Relaxed structures from a DFT study of interstitial Ti in LaAlO3 (R-3c)

They can include metastable forms and reference structures, such as a clean host or a free molecule. Learned potentials proposed many of the starting structures, and made any amorphous part.

A periodic cell (16 Al, 16 La, 48 O and 1 Ti atoms, charge +2), relaxed in r2SCAN:
81
Lattice="-5.3688 3.0997 8.7405 -5.3688 -3.0997 -8.7405 0 -6.1993 8.7405" pbc="T T T"
La -5.377 -3.087 -5.472
Al -8.036 -1.566 -4.382
O -5.267 -4.589 -3.359
O -6.764 -2.359 -3.236
O -4.058 -2.162 -3.236
Al -5.42 -3.128 -2.253
La -2.153 -1.24 -1.53
La -5.376 -6.19 -1.095
O -6.675 -4.036 -1.117
O -3.987 -3.845 -1.14
La -8.074 -1.543 -1.105
O -5.524 -1.619 -1.002
Ti -3.989 -2.264 -0.059
O -5.308 -7.703 1.034
O -2.63 -3.063 1.042
O -8.083 -3.04 1.018
O -1.434 -0.649 1.029
O -4.107 -5.324 1.106
O -6.82 -0.612 1.108
O -6.839 -5.508 1.164
O -9.497 -0.796 1.176
O -4.157 -0.831 1.194
La -5.801 -3.364 1.441
Al -5.377 -6.259 2.202
Al -8.121 -1.503 2.201
Al -2.657 -1.53 2.245
O -3.984 -6.934 3.228
O -1.261 -2.274 3.186
O -6.658 -7.116 3.267
La -8.149 -4.68 3.337
La -2.69 -4.645 3.257
O -9.348 -2.465 3.275
O -3.959 -2.472 3.301
O -6.706 -2.241 3.301
O -8.194 -0.04 3.339
La -5.388 -0.001 3.283
O -2.758 -0.039 3.313
O -5.485 -4.723 3.387
Al -5.37 -3.098 4.438
Al -0.019 -3.076 4.362
O -2.551 -6.093 5.304
O -7.999 -6.151 5.395
La -8.042 -1.539 5.442
O -5.274 -1.529 5.42
O -6.679 0.71 5.368
O -4.048 0.87 5.447
La -5.368 -6.205 5.469
O -9.482 -3.919 5.52
O -4.124 -3.939 5.537
O -6.802 -3.732 5.478
O -1.443 -3.668 5.453
La -2.704 -1.535 5.452
Al -2.695 -4.575 6.526
Al -5.298 -0.047 6.518
Al -8.041 -4.633 6.566
O -1.187 -5.306 7.535
O -3.921 -5.61 7.627
O -6.622 -5.368 7.568
La -5.381 -3.081 7.636
O -6.653 -0.846 7.619
O -3.97 -0.771 7.578
O -9.276 -5.521 7.679
O -2.798 -3.17 7.726
O -8.13 -3.121 7.694
O -5.266 1.52 7.678
Al -5.43 -6.116 8.741
Al -8.028 -1.605 8.737
Al -2.748 -1.586 8.707
Al -10.673 -6.154 8.767
O -5.267 -4.588 9.745
La -2.691 -4.662 9.817
La -8.067 -4.632 9.835
O -4.12 -2.187 9.845
La -5.349 0.01 9.822
O -6.773 -2.34 9.865
Al -5.385 -3.099 10.895
O -6.667 -4.017 11.932
O -3.981 -3.834 11.973
O -5.463 -1.604 12.091
Al -8.068 -4.649 13.016
La -5.241 -3.043 14.11

A periodic cell (40 Al, 40 La, 120 O and 1 Ti atoms, charge +4), relaxed in r2SCAN:
201
Lattice="-2.6844 -4.6495 13.1107 8.0532 7.7492 8.7405 -13.4219 1.5498 4.3702" pbc="T T T"
Al 0.017 -0.001 0.182
O 1.467 2.342 3.187
La 0.026 0.012 3.32
O -2.63 -0.042 3.356
O -1.245 2.264 3.355
Al -8.062 1.536 4.352
Al -2.673 1.561 4.375
La -2.672 -1.434 5.403
O -4.078 0.807 5.433
O 1.266 0.85 5.406
O -9.493 0.85 5.377
La -5.347 3.043 5.416
O -2.749 3.144 5.372
La 0.033 3.084 5.445
O 2.694 3.126 5.412
O -12.164 0.756 5.627
O -6.782 0.84 5.609
O -1.41 0.789 5.598
Al -2.638 4.612 6.534
Al 2.712 4.628 6.534
Al -10.714 -0.003 6.558
Al -5.358 -0.027 6.558
Al 0.025 -0.004 6.561
O -3.896 -0.997 7.496
O -6.603 3.777 7.466
O -1.222 3.753 7.469
O 4.158 3.894 7.513
La -8.041 1.547 7.643
La -2.663 1.551 7.648
O -6.598 -0.861 7.718
O -1.238 -0.918 7.711
O -5.243 1.433 7.749
O -10.677 1.512 7.702
O -9.272 3.806 7.701
O -3.927 3.785 7.683
O 1.464 3.78 7.705
O 2.73 6.144 7.703
La 5.285 6.15 7.729
O 0.083 1.448 7.754
Al -8.064 -1.537 8.738
Al -10.71 3.099 8.743
Al -5.347 3.064 8.73
Al 0.018 3.076 8.73
Al -2.644 -1.551 8.805
O -2.768 0.077 9.728
O -5.415 4.729 9.717
O -0.071 4.713 9.719
O 1.228 7.06 9.742
O -4.134 -2.272 9.827
O -13.442 0.035 9.759
La -10.689 0.018 9.804
O -8.078 0.047 9.771
La 0.015 0.007 9.842
O -6.784 2.396 9.751
O -1.418 2.388 9.775
La -8.042 4.634 9.826
La -2.65 4.58 9.834
La 2.675 4.628 9.818
O 5.337 4.671 9.785
O 6.61 7.046 9.808
O -6.843 -2.315 9.948
La -5.371 0.033 9.86
O -9.474 2.32 9.94
O -4.105 2.377 9.967
O 1.262 2.377 9.986
O 3.922 6.964 9.974
O -1.485 -2.218 10.103
O -1.471 7.032 10.06
Al -8.044 1.56 10.914
Al -2.681 1.557 10.917
Al -5.407 6.229 10.894
Al 0.007 6.194 10.92
Al 5.384 6.197 10.944
Al -5.515 -3.01 10.992
O 1.465 5.375 11.826
O -3.888 5.512 11.787
La -13.265 -1.456 11.938
O -11.965 0.729 11.866
O -1.252 0.735 11.893
O -6.616 0.816 11.909
La -8.083 -1.523 12.03
La -10.724 3.083 12.003
O -8.021 3.076 12.04
La -5.366 3.105 12.008
La -0.002 3.101 12.014
La 2.675 7.747 12.01
O -10.676 -1.597 12.065
O -5.408 -1.527 12.063
La -2.683 -1.424 12.13
O -9.292 0.709 12.08
O -3.927 0.712 12.074
O 1.442 0.692 12.07
O 2.798 3.026 12.123
O -2.63 3.067 12.068
O -6.562 5.338 12.104
O -1.207 5.324 12.088
O 4.164 5.322 12.124
O 0.1 7.672 12.11
O -5.354 7.768 12.097
La -2.687 7.761 12.062
O -4.061 -3.739 12.162
Al -10.727 0.008 13.104
Al -5.38 0.019 13.113
Al 0.015 -0.011 13.113
Al -8.037 4.638 13.069
Al -2.667 4.662 13.086
Al 2.656 4.666 13.082
O -8.106 -3.051 14.147
O -12.204 -0.743 14.109
O -1.416 -0.696 14.145
La 2.601 1.473 14.136
O -10.824 1.595 14.111
O -5.371 1.589 14.138
O -0.002 1.598 14.133
O -9.48 3.947 14.124
O -4.134 3.979 14.074
O 1.231 3.964 14.105
O -2.715 6.245 14.119
O 2.602 6.266 14.094
La -10.663 -3.093 14.195
La -5.382 -3.091 14.238
O -2.666 -3.07 14.233
O -6.801 -0.692 14.156
La -8.037 1.537 14.164
La -2.659 1.576 14.199
La -5.35 6.196 14.191
La 0.009 6.204 14.185
O -4.107 -0.793 14.3
O -9.487 -0.749 14.318
O -6.806 3.853 14.286
O -1.447 3.869 14.34
O 3.853 3.957 14.437
Al -5.35 3.098 15.24
Al -13.465 -1.521 15.292
Al -8.049 -1.549 15.295
Al -2.664 -1.549 15.32
Al -10.73 3.086 15.277
Al 0.034 3.102 15.281
O -12.056 -2.454 16.145
O -9.295 2.243 16.195
O -3.877 2.34 16.232
O 1.619 2.351 16.236
La -8.05 4.638 16.207
O -6.569 6.974 16.236
O -1.214 6.969 16.239
O -6.639 -2.369 16.283
O -9.333 -2.393 16.428
La -10.732 -0.022 16.367
La -5.352 -0.028 16.361
O -2.623 -0.036 16.42
La 0.021 -0.021 16.401
O -6.597 2.241 16.42
O -5.322 4.606 16.403
O 0.065 4.594 16.448
La -2.64 4.669 16.364
O -14.716 -2.39 16.486
O -13.314 -0.074 16.495
O -7.977 -0.082 16.457
O -1.154 2.215 16.454
La 2.592 4.702 16.462
O -3.874 6.879 16.464
O 5.711 4.284 16.692
Al -8.043 1.501 17.413
Al -2.619 1.522 17.448
Al -5.323 6.209 17.425
Al 2.734 1.517 17.534
O -10.841 -1.495 18.439
La -5.202 3.008 18.375
O -8.213 3.143 18.387
O -6.844 5.573 18.414
O -9.464 0.816 18.487
O -4.074 0.816 18.476
O 1.233 0.865 18.469
O -2.668 3.119 18.483
O -1.458 5.518 18.474
La -13.407 -1.539 18.599
La 0.001 3.083 18.574
O 2.655 3.167 18.582
O -1.411 0.746 18.679
O -12.146 0.826 18.718
O -6.759 0.834 18.682
O -4.139 5.378 18.686
La 5.016 3.359 19.168
Ti -8.084 4.663 19.41
Al -10.728 -0.024 19.639
Al -2.641 4.629 19.648
O -6.342 3.652 20.273
O -1.188 3.882 20.594
La -8.055 1.335 20.669
La -2.586 1.479 20.72
O -10.592 1.508 20.821
O -5.173 1.376 20.884
O -3.779 3.744 20.869
O 1.419 3.807 20.855
O -8.919 3.708 21.047
Al -7.177 4.104 21.653
Al -5.107 2.942 21.772
Al -0.004 3.107 21.85
O -6.946 2.578 22.638
O -5.71 4.699 22.624
O -9.576 2.336 23.193

A periodic cell (40 Al, 40 La and 120 O atoms), relaxed in r2SCAN:
200
Lattice="-2.6844 -4.6495 13.1107 8.0532 7.7492 8.7405 -13.4219 1.5498 4.3702" pbc="T T T"
Al 0 0 0
La -5.369 0 3.278
O -2.847 0 3.278
La 0 0 3.277
O -1.261 2.183 3.277
O 1.423 2.464 3.278
Al -8.053 1.55 4.37
Al -2.684 1.55 4.37
La -2.684 -1.549 5.463
O -6.791 0.635 5.463
O -1.423 0.636 5.463
O -9.476 0.917 5.464
O -4.107 0.916 5.464
O 1.262 0.916 5.464
O -7.89 3.1 5.462
La -5.369 3.099 5.463
O -2.521 3.101 5.462
La 0 3.1 5.463
O 2.847 3.1 5.462
Al -10.738 0 6.555
Al -5.369 0 6.555
Al 0 0 6.555
Al -2.684 4.65 6.555
Al 2.684 4.65 6.555
O -6.63 -0.916 7.647
O -1.262 -0.916 7.647
O -9.315 -0.635 7.648
O -3.946 -0.635 7.648
O -10.901 1.549 7.649
O -5.532 1.549 7.649
O -0.163 1.549 7.649
La -8.053 1.55 7.648
La -2.684 1.55 7.648
O -9.315 3.733 7.647
O -3.946 3.733 7.647
O 1.423 3.733 7.647
O -6.631 4.014 7.648
O -1.261 4.015 7.648
O 4.107 4.015 7.648
La 5.369 6.2 7.648
Al -8.053 -1.55 8.741
Al -2.684 -1.55 8.741
Al -10.738 3.1 8.741
Al -5.369 3.099 8.74
Al 0 3.1 8.74
O -1.423 -2.465 9.833
O -4.107 -2.183 9.834
O -13.259 0.001 9.832
La -10.738 0 9.833
O -7.89 0.001 9.832
La -5.369 0 9.833
O -2.521 0.001 9.832
La 0 -0.001 9.833
O -9.476 2.185 9.833
O -4.107 2.185 9.833
O 1.261 2.184 9.833
O -6.792 2.466 9.834
O -1.423 2.466 9.834
La -8.053 4.649 9.833
La -2.684 4.649 9.833
O 0.163 4.65 9.832
La 2.684 4.649 9.833
O -5.206 4.65 9.832
O -1.423 6.834 9.833
O 3.946 6.834 9.833
O 1.261 7.116 9.834
O 6.63 7.116 9.834
Al -5.369 -3.1 10.926
Al -8.053 1.55 10.926
Al -2.685 1.55 10.925
Al 2.684 1.55 10.926
Al -5.369 6.199 10.925
Al 0 6.199 10.926
Al 5.369 6.199 10.926
O -3.946 -3.735 12.018
O -10.901 -1.55 12.019
O -5.532 -1.551 12.019
O -0.163 -1.551 12.019
La -13.422 -1.55 12.018
La -8.053 -1.549 12.018
La -2.684 -1.55 12.018
O -9.315 0.634 12.017
O -3.946 0.633 12.017
O 1.423 0.633 12.017
O -11.999 0.915 12.018
O -6.63 0.914 12.018
O -1.262 0.914 12.018
La -10.737 3.1 12.018
O -8.216 3.099 12.019
La -5.369 3.1 12.018
O -2.847 3.099 12.019
La 0 3.099 12.018
O 2.521 3.099 12.019
O -6.63 5.283 12.017
O -1.262 5.283 12.017
O 4.107 5.283 12.017
O -3.946 5.564 12.018
O 1.423 5.564 12.018
O -5.532 7.748 12.019
La -2.685 7.749 12.018
O -0.163 7.748 12.019
Al -10.737 0 13.111
Al -5.369 0 13.111
Al 0 0 13.111
Al -8.053 4.65 13.111
Al -2.684 4.649 13.111
Al 2.684 4.649 13.111
La -10.738 -3.1 14.203
O -7.89 -3.099 14.202
La -5.369 -3.1 14.203
O -2.521 -3.099 14.203
O -9.476 -0.915 14.203
O -4.107 -0.915 14.203
O -12.16 -0.634 14.204
O -6.792 -0.633 14.204
O -1.423 -0.634 14.204
La -8.053 1.55 14.203
La -2.685 1.55 14.203
La 2.684 1.55 14.203
O -10.575 1.551 14.202
O -5.206 1.55 14.203
O 0.163 1.55 14.202
O -6.792 3.735 14.203
O -1.423 3.735 14.203
O 3.946 3.735 14.203
O -9.476 4.016 14.204
O -4.107 4.016 14.204
O 1.262 4.016 14.204
O -7.89 6.2 14.203
La -5.369 6.199 14.203
O -2.521 6.2 14.202
La 0 6.199 14.203
O 2.847 6.2 14.203
O -4.107 8.384 14.203
Al -13.422 -1.55 15.296
Al -8.053 -1.55 15.296
Al -2.684 -1.55 15.296
Al -5.369 3.1 15.296
Al 0 3.1 15.296
O -14.683 -2.466 16.387
O -9.315 -2.466 16.388
O -11.999 -2.185 16.389
O -6.63 -2.185 16.389
La -10.737 0 16.389
O -8.216 -0.001 16.389
La -5.369 0 16.389
O -2.847 -0.001 16.389
La 0 0 16.389
O -6.63 2.183 16.388
O -1.262 2.183 16.387
O -9.315 2.465 16.389
O -3.946 2.465 16.389
O 1.423 2.465 16.388
La -8.053 4.65 16.389
O -5.532 4.649 16.389
La -2.684 4.65 16.388
O -0.163 4.649 16.389
O 5.206 4.649 16.389
La 2.685 4.65 16.389
O -3.946 6.833 16.387
O -6.631 7.114 16.389
Al -8.053 1.55 17.481
Al -2.684 1.55 17.481
Al 2.684 1.55 17.481
Al -5.369 6.199 17.481
La -13.422 -1.55 18.573
O -12.161 0.635 18.573
O -6.792 0.635 18.573
O -1.423 0.635 18.573
O -9.476 0.916 18.574
O -4.107 0.917 18.575
O 1.262 0.917 18.575
O -7.89 3.1 18.573
La -5.369 3.1 18.573
O -2.522 3.101 18.573
La 0 3.1 18.574
O 2.848 3.101 18.572
O -4.108 5.285 18.573
O 1.261 5.285 18.573
O -6.792 5.566 18.575
O -1.423 5.566 18.574
Al -10.738 0 19.666
Al -8.053 4.65 19.666
Al -2.685 4.65 19.666
O -10.9 1.549 20.759
La -8.053 1.55 20.759
O -5.532 1.549 20.76
O -0.163 1.549 20.759
La -2.685 1.55 20.759
O -9.315 3.733 20.758
O -3.946 3.733 20.758
O 1.423 3.733 20.758
O -6.63 4.014 20.759
O -1.262 4.014 20.759
Al -5.369 3.1 21.851
Al 0 3.1 21.851
O -9.476 2.185 22.944
O -6.792 2.466 22.945
La -8.053 4.649 22.944
O -5.206 4.65 22.943

A periodic cell (40 Al, 40 La, 120 O and 1 Ti atoms, charge +2), relaxed in r2SCAN:
201
Lattice="-2.6844 -4.6495 13.1107 8.0532 7.7492 8.7405 -13.4219 1.5498 4.3702" pbc="T T T"
O 1.442 2.4 3.22
La -5.39 0.007 3.314
O -2.793 -0.038 3.339
La 0.025 0.01 3.298
O -1.244 2.167 3.282
Al -8.055 1.551 4.38
Al -2.69 1.55 4.366
O -4.131 0.931 5.448
O -2.589 3.14 5.39
La -0.029 3.089 5.447
O 2.792 3.137 5.405
La -2.684 -1.54 5.489
O -6.806 0.691 5.52
O -1.444 0.699 5.524
O -9.487 0.928 5.466
O 1.242 0.933 5.462
La -5.371 3.106 5.463
Al 2.637 4.617 6.483
Al -10.735 0.006 6.572
Al -5.376 0.005 6.56
Al -0.007 -0.003 6.556
O -9.308 -0.702 7.593
O -3.931 -0.689 7.581
La -8.052 1.544 7.65
La -2.706 1.539 7.636
O -3.936 3.721 7.647
O -1.266 3.925 7.559
O 4.126 3.925 7.562
O -6.618 3.959 7.593
O -6.626 -0.921 7.658
O -1.253 -0.937 7.65
O -10.834 1.509 7.725
O -5.477 1.514 7.7
O -0.121 1.488 7.704
O -9.293 3.718 7.666
O 1.41 3.711 7.668
O 2.571 6.147 7.718
Al -8.061 -1.543 8.745
Al -2.691 -1.532 8.74
Al -10.734 3.099 8.749
Al -5.369 3.099 8.733
Al -0.078 3.052 8.7
Ti 4.026 5.425 8.741
O -4.128 -2.136 9.818
O -13.318 0.04 9.777
La -10.733 0.006 9.836
O -7.958 0.045 9.782
La -5.383 0.026 9.826
O -2.581 0.037 9.778
La -0.018 -0.022 9.836
O -6.811 2.477 9.821
O -1.471 2.453 9.807
La -8.033 4.642 9.798
La -2.685 4.641 9.826
O -5.255 4.667 9.773
O -0.066 4.686 9.784
O 1.238 7.11 9.842
O 6.641 7.136 9.816
O -1.434 -2.388 9.898
O -4.135 2.243 9.899
O 1.19 2.2 9.924
O -9.498 2.259 9.916
O -1.444 6.935 9.907
O 3.925 6.923 9.923
La 2.189 4.34 10.233
Al -5.377 -3.011 10.903
Al -2.699 1.537 10.915
Al -8.057 1.553 10.926
Al -5.297 6.147 10.896
Al 5.414 6.231 11.002
Al -0.073 6.251 10.957
O -3.877 -3.75 11.931
O -3.927 5.463 11.947
La -13.393 -1.537 11.995
La -8.057 -1.528 12.013
La -2.669 -1.527 12.019
O -9.303 0.626 12.034
O -3.937 0.634 12.028
O 1.441 0.587 12.037
O -11.987 0.847 11.958
O -1.252 0.838 11.957
O -6.619 0.855 11.955
La -10.753 3.073 12.022
La -5.351 3.084 12.01
O -6.609 5.29 12.012
O 4.099 5.265 12.034
La -2.687 7.755 12.028
O -10.84 -1.593 12.078
O -5.471 -1.572 12.075
O -0.104 -1.586 12.076
O -2.766 3.049 12.08
La -0.141 3.043 12.125
O -8.155 3.056 12.073
O -1.281 5.299 12.051
O 1.354 5.523 12.067
O -5.304 7.713 12.069
O -0.115 7.732 12.08
O 2.549 3.008 12.151
Al -10.738 -0.007 13.116
Al -5.37 0.006 13.109
Al 0.004 -0.018 13.114
Al -8.01 4.568 13.109
Al -2.699 4.656 13.121
Al 2.686 4.657 13.199
O -5.268 1.593 14.146
O 0.101 1.589 14.145
O -7.943 6.25 14.137
La -10.757 -3.083 14.213
O -7.952 -3.056 14.151
La -5.355 -3.076 14.202
O -2.566 -3.038 14.151
O -12.172 -0.634 14.197
O -6.805 -0.626 14.191
O -1.433 -0.613 14.205
La -8.05 1.528 14.211
La -2.715 1.538 14.23
La 2.681 1.533 14.204
O -10.637 1.571 14.15
O -9.5 4.006 14.214
O -4.125 4.024 14.196
O 1.246 4.035 14.242
La -5.331 6.207 14.207
O -2.613 6.243 14.159
La -0.022 6.207 14.22
O 2.798 6.243 14.171
O -9.488 -0.856 14.269
O -4.121 -0.846 14.267
O -6.803 3.807 14.271
O -1.437 3.797 14.268
O 3.937 3.804 14.274
O -4.105 8.473 14.296
Al -8.05 -1.554 15.299
Al -13.409 -1.537 15.31
Al -2.68 -1.547 15.3
Al -10.731 3.01 15.321
Al -5.371 3.101 15.299
Al -0.003 3.101 15.318
O -6.609 -2.259 16.309
O -11.973 -2.243 16.324
O -9.298 2.382 16.333
O -3.932 2.406 16.33
O 1.428 2.395 16.32
O -6.614 7.043 16.321
O -14.638 -2.453 16.417
O -9.296 -2.478 16.404
La -10.725 -0.026 16.398
O -8.15 -0.046 16.442
La -5.374 -0.005 16.39
O -2.79 -0.04 16.448
La -0.004 -0.009 16.369
O -6.619 2.168 16.387
O -1.249 2.164 16.397
La -8.059 4.634 16.404
O -5.482 4.612 16.443
O 5.266 4.611 16.45
La -2.687 4.651 16.402
La 2.686 4.666 16.391
O -3.94 6.824 16.4
O -0.119 4.604 16.466
Al 2.68 1.542 17.395
Al -16.03 -3.052 17.525
Al -8.048 1.542 17.479
Al -2.686 1.552 17.484
Al -5.37 6.198 17.482
O 2.818 3.191 18.443
O -10.631 -1.514 18.524
O -7.937 3.145 18.498
O -2.573 3.138 18.522
La -13.402 -1.541 18.588
O -12.179 0.689 18.643
O -6.801 0.702 18.632
O -1.442 0.705 18.645
O -9.484 0.921 18.565
O -4.115 0.925 18.566
O 1.268 0.933 18.562
La -5.368 3.1 18.56
La 0.003 3.114 18.56
O -4.123 5.344 18.635
O 1.242 5.367 18.632
O -6.806 5.585 18.568
O -1.436 5.58 18.578
Al -8.053 4.648 19.647
Al -10.732 -0.005 19.665
Al -5.374 -0.006 19.653
Al -2.684 4.648 19.666
La 3.179 1.859 20.36
La -8.036 1.544 20.743
O -9.303 3.714 20.723
O -1.251 3.941 20.694
O -6.618 3.952 20.697
O -10.855 1.506 20.795
O -5.443 1.506 20.806
La -2.724 1.542 20.758
O -3.93 3.725 20.768
O 1.445 3.741 20.752
Al -5.356 3.093 21.843
Al -0.045 3.181 21.856
La -7.915 4.708 22.839
O -9.409 2.226 22.896
O -6.775 2.45 22.913
O -5.29 4.699 22.885

A periodic cell (40 Al, 40 La, 120 O and 1 Ti atoms, atomic moments summing to 1.8 μB), relaxed in r2SCAN:
201
Lattice="-2.6844 -4.6495 13.1107 8.0532 7.7492 8.7405 -13.4219 1.5498 4.3702" pbc="T T T"
O 1.441 2.396 3.206
La 0.017 0.007 3.294
O -1.241 2.172 3.287
O -2.759 -0.041 3.366
Al -2.685 1.549 4.368
Al -13.356 1.587 4.41
Al -8.051 1.553 4.377
O -2.597 3.143 5.384
La -0.016 3.097 5.448
O 2.759 3.141 5.379
La -2.679 -1.549 5.479
O -6.806 0.703 5.532
O -1.441 0.704 5.538
O -9.483 0.933 5.466
O -4.127 0.933 5.452
O 1.242 0.93 5.455
La -5.371 3.104 5.462
Al 2.644 4.622 6.491
Al -10.731 0.007 6.569
Al -5.372 0.005 6.56
Al 0 -0.002 6.559
O 4.102 3.812 7.516
O -9.305 -0.701 7.592
O -3.928 -0.694 7.583
La -8.048 1.546 7.649
La -2.699 1.537 7.641
O -3.938 3.719 7.646
O 1.389 3.723 7.645
O -6.612 3.948 7.581
O -1.272 3.917 7.553
O -6.624 -0.916 7.658
O -1.249 -0.937 7.658
O -10.825 1.507 7.73
O -5.47 1.511 7.704
O -0.118 1.492 7.702
O -9.292 3.716 7.66
Al -8.059 -1.542 8.743
Al -2.689 -1.542 8.744
Al -10.736 3.102 8.745
Al -5.369 3.098 8.737
Al -0.066 3.064 8.703
Ti 4.026 5.425 8.742
O -4.127 -2.145 9.823
O -13.307 0.037 9.791
La -10.739 0.014 9.844
La -5.377 0.021 9.829
O -2.588 0.036 9.777
La -0.01 -0.011 9.834
O -7.965 0.054 9.775
O -1.464 2.448 9.801
O -6.809 2.475 9.818
La -2.679 4.649 9.828
La -8.049 4.658 9.819
O -5.258 4.666 9.774
O -0.063 4.691 9.776
O 1.242 7.108 9.842
O 6.664 7.128 9.839
O -1.442 -2.387 9.909
O -4.129 2.245 9.901
O 1.212 2.205 9.902
O -9.496 2.267 9.921
O -1.438 6.941 9.903
O 3.953 7.038 9.966
La 2.284 4.397 10.154
Al -5.381 -3.025 10.908
Al -2.69 1.542 10.919
Al -8.051 1.554 10.929
Al -5.308 6.156 10.903
Al -0.06 6.244 10.951
Al 5.41 6.228 10.992
O -1.244 0.837 11.945
O -3.896 -3.752 11.953
La -13.41 -1.548 12.007
La -8.054 -1.539 12.015
La -2.675 -1.536 12.023
O -9.301 0.625 12.032
O -3.925 0.633 12.032
O 1.444 0.597 12.032
O -6.608 0.848 11.951
O -11.985 0.856 11.961
La -10.735 3.107 12.03
La -5.35 3.09 12.019
O -6.612 5.29 12.01
O -1.282 5.309 12.042
O -3.931 5.458 11.952
La 2.68 7.742 12.029
La -2.692 7.753 12.03
O -10.857 -1.58 12.068
O -5.464 -1.566 12.069
O -0.097 -1.586 12.078
O -8.118 3.035 12.085
O 2.587 3.015 12.142
O -2.757 3.053 12.077
La -0.076 3.071 12.074
O 4.102 5.292 12.05
O 1.355 5.522 12.067
O -5.307 7.709 12.078
O -0.112 7.734 12.08
Al -10.743 -0.001 13.113
Al -5.363 0.003 13.11
Al 0.005 -0.007 13.11
Al -8.015 4.579 13.113
Al -2.69 4.656 13.118
Al 2.69 4.661 13.185
O -7.985 -3.032 14.138
O 0.102 1.594 14.138
La -10.754 -3.09 14.207
La -5.37 -3.106 14.197
O -2.567 -3.041 14.151
O -12.181 -0.633 14.19
O -6.805 -0.622 14.191
O -1.435 -0.61 14.196
La -8.056 1.543 14.209
La -2.694 1.55 14.213
La 2.684 1.542 14.2
O -10.643 1.567 14.155
O -5.25 1.581 14.156
O -9.472 3.965 14.216
O -4.108 4.019 14.202
O 1.261 4.031 14.24
O -7.881 6.187 14.224
La -5.355 6.21 14.206
O -2.602 6.247 14.156
La -0.011 6.209 14.213
O 2.793 6.247 14.173
O -4.123 -0.854 14.265
O -9.498 -0.847 14.273
O -6.783 3.778 14.255
O -1.423 3.811 14.261
O 3.946 3.815 14.277
O -4.097 8.482 14.301
Al -8.055 -1.552 15.295
Al -13.416 -1.54 15.306
Al -2.683 -1.547 15.293
Al -10.726 3.025 15.316
Al -5.365 3.099 15.298
Al 0 3.102 15.308
O -6.609 -2.266 16.303
O -11.977 -2.244 16.324
O -9.298 2.368 16.335
O -3.933 2.413 16.337
O 1.423 2.386 16.318
O -9.296 -2.475 16.406
O -14.644 -2.446 16.422
O -8.14 -0.052 16.449
La -10.728 -0.021 16.393
La -5.369 -0.012 16.381
O -2.8 -0.035 16.432
La -0.002 -0.005 16.375
O -6.612 2.164 16.39
O -1.257 2.173 16.384
La -8.063 4.649 16.385
O -5.488 4.616 16.438
La -2.68 4.651 16.395
La 2.687 4.659 16.393
O -3.933 6.826 16.403
O -6.609 7.061 16.355
O -0.113 4.609 16.459
O 5.267 4.605 16.458
Al 2.679 1.54 17.41
Al -8.047 1.543 17.48
Al -2.686 1.551 17.478
Al -5.366 6.199 17.486
O -10.634 -1.509 18.519
O 1.268 0.909 18.544
O -7.938 3.14 18.507
O -2.564 3.135 18.525
O 2.783 3.186 18.451
La -13.409 -1.539 18.585
O -12.177 0.695 18.64
O -6.801 0.704 18.634
O -1.442 0.691 18.608
O -9.481 0.918 18.566
O -4.12 0.926 18.56
La -5.372 3.101 18.567
La 0.012 3.099 18.583
O -4.119 5.336 18.626
O 1.245 5.383 18.63
O -6.795 5.578 18.581
O -1.44 5.585 18.573
Al -10.733 -0.004 19.664
Al -5.373 -0.005 19.655
Al -8.053 4.649 19.655
Al -2.687 4.651 19.666
La 3.084 1.805 20.44
O -0.172 1.564 20.741
O -9.313 3.721 20.725
O -6.629 3.94 20.703
O -1.27 3.971 20.709
O -10.845 1.503 20.791
La -8.04 1.546 20.753
O -5.452 1.504 20.808
La -2.698 1.537 20.758
O -3.944 3.731 20.762
O 1.42 3.788 20.75
Al -5.362 3.095 21.847
Al -0.037 3.172 21.852
O -9.408 2.227 22.898
O -6.771 2.442 22.922
La -7.98 4.678 22.893
O -5.297 4.699 22.887
